Relaxed structures: TaSn3S4Se4

Sheets with different numbers of (100) layers were taken from layered TaSn3S4Se4, stacked as in the bulk. Indices refer to the conventional cell of the ordered crystal (Pm). Each sheet stands free in vacuum, and its atoms and in-plane lattice relaxed.

TaSn3S4Se4 (Pm), relaxed in rVV10:
{"group": "Pm", "cell": {"a": 5.98, "b": 7.692, "c": 6.617, "beta": 90.09}, "sites": [["S", "1a", 0.2274, 0, 0.8017], ["S", "1a", 0.7569, 0, 0.1848], ["S", "2c", 0.7517, 0.2403, 0.6601], ["Se", "1b", 0.2798, 0.5, 0.8287], ["Se", "1b", 0.727, 0.5, 0.164], ["Se", "2c", 0.2597, 0.2235, 0.3494], ["Sn", "1b", 0.0204, 0.5, 0.4868], ["Sn", "2c", 0.0144, 0.245, 0.0018], ["Ta", "1a", 0.9369, 0, 0.5115]]}

A sheet of TaSn3S4Se4 (Pm), 1 layer, relaxed in r2SCAN+D3(BJ):
12
Lattice="7.486 0 0 0 6.4803 0 0 0 16.3064" pbc="T T F"
Se 3.743 1.084 6.552
S 0 1.166 6.704
S 1.843 4.285 6.681
S 5.643 4.285 6.681
Ta 0 3.301 7.793
Sn 1.846 0.01 8.195
Sn 5.64 0.01 8.195
Sn 3.743 3.173 8.244
S 0 5.217 9.46
Se 1.696 2.243 9.665
Se 5.79 2.243 9.665
Se 3.743 5.381 9.759

A sheet of TaSn3S4Se4 (Pm), 1 layer, relaxed in rVV10:
12
Lattice="7.6306 0 0 0 6.6033 0 0 0 16.3064" pbc="T T F"
Se 3.815 1.087 6.525
S 1.865 4.358 6.641
S 5.766 4.358 6.641
S 0 1.204 6.661
Ta 0 3.361 7.714
Sn 1.879 0.016 8.229
Sn 5.751 0.016 8.229
Sn 3.815 3.222 8.269
S 0 5.278 9.473
Se 1.685 2.317 9.693
Se 5.945 2.317 9.693
Se 3.815 5.485 9.825

A sheet of TaSn3S4Se4 (Pm), 2 layers, relaxed in r2SCAN+D3(BJ):
24
Lattice="7.4935 0 0 0 6.4773 0 0 0 22.2871" pbc="T T F"
Se 3.747 1.073 6.505
S 1.84 4.281 6.631
S 5.653 4.281 6.631
S 0 1.16 6.664
Ta 0 3.299 7.749
Sn 1.846 0.001 8.15
Sn 5.648 0.001 8.15
Sn 3.747 3.161 8.186
S 0 5.205 9.422
Se 1.701 2.235 9.609
Se 5.793 2.235 9.609
Se 3.747 5.361 9.712
Se 3.747 1.085 12.574
S 0 1.165 12.731
S 1.836 4.281 12.713
S 5.657 4.281 12.713
Ta 0 3.297 13.832
Sn 1.845 0.009 14.219
Sn 5.649 0.009 14.219
Sn 3.747 3.171 14.273
S 0 5.218 15.491
Se 1.699 2.239 15.694
Se 5.795 2.239 15.694
Se 3.747 5.377 15.781

A sheet of TaSn3S4Se4 (Pm), 2 layers, relaxed in rVV10:
24
Lattice="7.6626 0 0 0 6.6064 0 0 0 22.2871" pbc="T T F"
Se 3.831 1.087 6.513
S 1.864 4.363 6.623
S 5.799 4.363 6.623
S 0 1.213 6.663
Ta 0 3.377 7.704
Sn 1.883 0.008 8.214
Sn 5.78 0.008 8.214
Sn 3.831 3.211 8.247
S 0 5.273 9.47
Se 1.703 2.308 9.669
Se 5.96 2.308 9.669
Se 3.831 5.47 9.814
Se 3.831 1.094 12.489
S 1.853 4.351 12.644
S 5.81 4.351 12.644
S 0 1.211 12.662
Ta 0 3.366 13.747
Sn 1.879 0.007 14.207
Sn 5.783 0.007 14.207
Sn 3.831 3.212 14.27
S 0 5.283 15.48
Se 1.701 2.301 15.693
Se 5.961 2.301 15.693
Se 3.831 5.476 15.795

A sheet of TaSn3S4Se4 (Pm), 3 layers, relaxed in r2SCAN+D3(BJ):
36
Lattice="7.4948 0 0 0 6.4773 0 0 0 28.2679" pbc="T T F"
Se 3.747 1.086 6.46
S 0 1.173 6.62
S 1.84 4.293 6.587
S 5.655 4.293 6.587
Ta 0 3.313 7.706
Sn 1.846 0.014 8.105
Sn 5.649 0.014 8.105
Sn 3.747 3.173 8.141
S 0 5.219 9.378
Se 1.702 2.247 9.564
Se 5.793 2.247 9.564
Se 3.747 5.373 9.665
Se 3.747 1.074 12.529
S 0 1.159 12.69
S 1.832 4.28 12.664
S 5.663 4.28 12.664
Ta 0 3.295 13.788
Sn 1.843 0 14.175
Sn 5.652 0 14.175
Sn 3.747 3.163 14.213
S 0 5.211 15.454
Se 1.703 2.232 15.638
Se 5.792 2.232 15.638
Se 3.747 5.359 15.733
Se 3.747 1.062 18.601
S 1.837 4.258 18.739
S 5.658 4.258 18.739
S 0 1.142 18.757
Ta 0 3.273 19.857
Sn 1.845 6.463 20.245
Sn 5.65 6.463 20.245
Sn 3.747 3.148 20.299
S 0 5.196 21.516
Se 1.699 2.216 21.719
Se 5.796 2.216 21.719
Se 3.747 5.354 21.807

A sheet of TaSn3S4Se4 (Pm), 3 layers, relaxed in rVV10:
36
Lattice="7.6707 0 0 0 6.61 0 0 0 28.2679" pbc="T T F"
Se 3.835 1.084 6.504
S 1.864 4.36 6.615
S 5.806 4.36 6.615
S 0 1.21 6.654
Ta 0 3.375 7.697
Sn 1.884 0.004 8.204
Sn 5.786 0.004 8.204
Sn 3.835 3.208 8.241
S 0 5.274 9.46
Se 1.705 2.304 9.661
Se 5.965 2.304 9.661
Se 3.835 5.469 9.8
Se 3.835 1.084 12.478
S 1.847 4.359 12.626
S 5.824 4.359 12.626
S 0 1.213 12.657
Ta 0 3.373 13.734
Sn 1.881 0.005 14.2
Sn 5.79 0.005 14.2
Sn 3.835 3.211 14.237
S 0 5.287 15.475
Se 1.713 2.299 15.669
Se 5.957 2.299 15.669
Se 3.835 5.468 15.792
Se 3.835 1.083 18.484
S 1.854 4.346 18.633
S 5.817 4.346 18.633
S 0 1.204 18.652
Ta 0 3.36 19.734
Sn 1.882 0 20.199
Sn 5.789 0 20.199
Sn 3.835 3.208 20.258
S 0 5.278 21.468
Se 1.703 2.297 21.681
Se 5.968 2.297 21.681
Se 3.835 5.473 21.786
